Relaxed structures: MgCd2HgTe4

In MgCd2HgTe4, every Cd atom was replaced by Mn, Zn or Pb. Each began in the structure of MgCd2HgTe4, and the atoms and the lattice relaxed within its symmetry.

MgMn2HgTe4 (Pm), spin-polarized, not the ground state, relaxed in PBEsol:
{"group": "Pm", "cell": {"a": 7.727, "b": 4.518, "c": 7.783, "beta": 109.52}, "sites": [["Hg", "1a", 0.0032, 0, 0.0016], ["Mg", "1b", 0.0034, 0.5, 0.5032], ["Mn", "1a", 0.4966, 0, 0.4994], ["Mn", "1b", 0.4948, 0.5, 0.997], ["Te", "1a", 0.3899, 0, 0.1293], ["Te", "1a", 0.8644, 0, 0.6174], ["Te", "1b", 0.3859, 0.5, 0.6273], ["Te", "1b", 0.8618, 0.5, 0.1247]]}

MgZn2HgTe4 (Pm), relaxed in PBEsol:
{"group": "Pm", "cell": {"a": 7.627, "b": 4.427, "c": 7.722, "beta": 109.14}, "sites": [["Hg", "1a", 0.0013, 0, 0.0047], ["Mg", "1b", 0.5047, 0.5, 0.0056], ["Te", "1a", 0.1286, 0, 0.3885], ["Te", "1a", 0.6146, 0, 0.8588], ["Te", "1b", 0.1244, 0.5, 0.8578], ["Te", "1b", 0.6283, 0.5, 0.3875], ["Zn", "1a", 0.4997, 0, 0.4989], ["Zn", "1b", 0.9983, 0.5, 0.4983]]}

MgPb2HgTe4 (Pm), relaxed in PBEsol:
{"group": "Pm", "cell": {"a": 7.694, "b": 4.464, "c": 8.524, "beta": 107.51}, "sites": [["Hg", "1a", 0.9361, 0, 0.9958], ["Mg", "1b", 0.4399, 0.5, 0.0029], ["Pb", "1a", 0.0913, 0, 0.4495], ["Pb", "1b", 0.585, 0.5, 0.4535], ["Te", "1a", 0.6487, 0, 0.1423], ["Te", "1a", 0.8235, 0, 0.653], ["Te", "1b", 0.154, 0.5, 0.1434], ["Te", "1b", 0.3215, 0.5, 0.6596]]}

MgPb2HgTe4 (Pm), held on the lattice of MgCd2HgTe4, relaxed in r2SCAN:
{"group": "Pm", "cell": {"a": 7.984, "b": 4.636, "c": 7.998, "beta": 109.24}, "sites": [["Hg", "1a", 0.9973, 0, 0.7175], ["Mg", "1b", 0.4023, 0.5, 0.1857], ["Pb", "1a", 0.4574, 0, 0.6413], ["Pb", "1b", 0.8914, 0.5, 0.2694], ["Te", "1a", 0.1995, 0, 0.2524], ["Te", "1a", 0.6317, 0, 0.0826], ["Te", "1b", 0.2285, 0.5, 0.7924], ["Te", "1b", 0.692, 0.5, 0.5587]]}

MgPb2HgTe4 (Pm), held on the lattice of MgCd2HgTe4, relaxed in PBEsol:
{"group": "Pm", "cell": {"a": 7.912, "b": 4.598, "c": 7.926, "beta": 109.2}, "sites": [["Hg", "1a", 0.9854, 0, 0.6951], ["Mg", "1b", 0.4084, 0.5, 0.1876], ["Pb", "1a", 0.4529, 0, 0.6486], ["Pb", "1b", 0.8975, 0.5, 0.2743], ["Te", "1a", 0.1956, 0, 0.2544], ["Te", "1a", 0.6262, 0, 0.0881], ["Te", "1b", 0.2345, 0.5, 0.7863], ["Te", "1b", 0.6994, 0.5, 0.5657]]}
